Fe4Sb3AsS4 (P1)

This crystal was built from FeSbS (P21/c) by replacing 25% of the Sb by As in an ordered pattern.

Structure relaxed by PBEsol in the program VASP. Also run on that structure: the hybrid HSE06 (VASP). Relaxed separately: the machine-learned potential PET-OMat-S.

Computing times, on virtual CPUs of a shared server
Method | k-points | One run
PBEsol (VASP) | 5×5×5 | 3.7 min on 2 CPUs
r2SCAN (VASP) | 5×5×5 | 2.8 min on 6 CPUs
HSE06 (VASP) | 3×3×3 | 33 min on 16 CPUs
PET-OMat-S | n/a | under 1 s on 1 CPU
One run is the wall time to compute the 12-atom cell from scratch, at fixed geometry with those k-points, plus any analysis of its bands, orbitals and charges, which differs between methods.

The HSE06 k-mesh misses a band edge, which was reached by a step of 0.18 eV along the PBEsol bands. The properties listed below are for a state with no moment on Fe. The formation energy's elemental references include the S8 molecule.

The crystal is triclinic (P1). Its primitive cell in extended XYZ format, in Å:
12
Lattice="5.904 -0.0315 -0.0239 -0.0307 5.788 0.0113 -2.2481 0.0226 5.4495" pbc="T T T"
S 1.924 3.711 4.5
S 1.691 2.108 0.938
S 0.593 0.81 3.652
S 3.028 4.96 1.791
Fe 1.072 0.049 1.66
Fe -0.032 2.812 4.336
Fe 2.523 5.678 3.788
Fe 3.699 2.998 1.072
As 0.014 3.673 2.032
Sb 3.613 2.113 3.411
Sb -1.116 5.012 4.743
Sb 4.741 0.752 0.7

Property | Method and value
Band gap (eV) | PBEsol gives 0.51, HSE06 gives 1.35
Formation energy (eV/atom) | PBEsol gives −0.512, PET-OMat-S gives −0.372
Volume per atom (Å³) | PBEsol gives 15.49, PET-OMat-S gives 16.11
Bulk modulus (GPa) | PET-OMat-S gives 146

In PBEsol the gap is indirect; the valence edge is mainly Fe d; the conduction edge is mainly Fe d.

At 0 K, PET-OMat-S finds no imaginary vibration at the zone centre. Its PBEsol energy of mixing from FeSbS and FeAsS in the P21/c structure is +18 meV/atom.